Tetragonal Ba3SrBr4I4 from first principles

Ba3SrBr4I4 was derived from BaBrI (P4/nmm) by replacing 25% of the Ba by Sr in an ordered pattern.

How was it computed?
Our DFT code relaxed the cell in r2SCAN, with our DFT code's soft PAW datasets, plane waves to 500 eV, Gaussian smearing of 0.02 eV. That geometry also served for the hybrid HSE06 (VASP). A copy was also relaxed with PBEsol (our DFT code).

Computing times, on virtual CPUs of a shared AMD EPYC server
Method | k-points | One run
r2SCAN (our DFT code) | 4×4×4 | 85 s on 1 CPU
PBEsol (our DFT code) | 4×4×4 | 42 s on 1 CPU
TPSS (VASP) | 4×4×4 | not given
TASK (VASP) | 4×4×4 | not given
HSE06 (VASP) | 2×2×2 | not given
One run is the wall time to compute the 12-atom cell from scratch, at fixed geometry with those k-points, plus any analysis of its bands, orbitals and charges, which differs between methods.

Spin-orbit coupling is left out of the properties listed below, though the crystal holds I. The formation energy's elemental references include the Br2 molecule and the I2 molecule.

Where are the atoms?
{"space_group": "I4mm (No. 107)", "abc_angstrom": [7.263, 7.263, 17.334], "angles": [90, 90, 90], "sites": [["Br", "8c", 0.252, 0.252, 0.2522], ["I", "2a", 0, 0, 0.062], ["I", "2a", 0, 0, 0.5706], ["I", "4b", 0, 0.5, 0.4313], ["Sr", "2a", 0, 0, 0.8582], ["Ba", "2a", 0, 0, 0.3679], ["Ba", "4b", 0, 0.5, 0.1349]]}

What does the calculation predict?
Band gap (eV): r2SCAN gives 4.04, HSE06 gives 4.58, PBEsol gives 3.34
Formation energy (eV/atom): r2SCAN gives −2.425, PBEsol gives −2.192
Volume per atom (Å³): r2SCAN gives 38.10, PBEsol gives 35.90
Bulk modulus (GPa): PBEsol gives 27

In r2SCAN the gap is direct in this ordered cell; the valence edge is mainly I p and Br p; the conduction edge is mainly Ba d.

What is known of its stability?
At 0 K, r2SCAN finds a vibration that is very soft or unstable. Its r2SCAN energy of mixing from BaBrI and SrBrI in the P4/nmm structure is +4 meV/atom.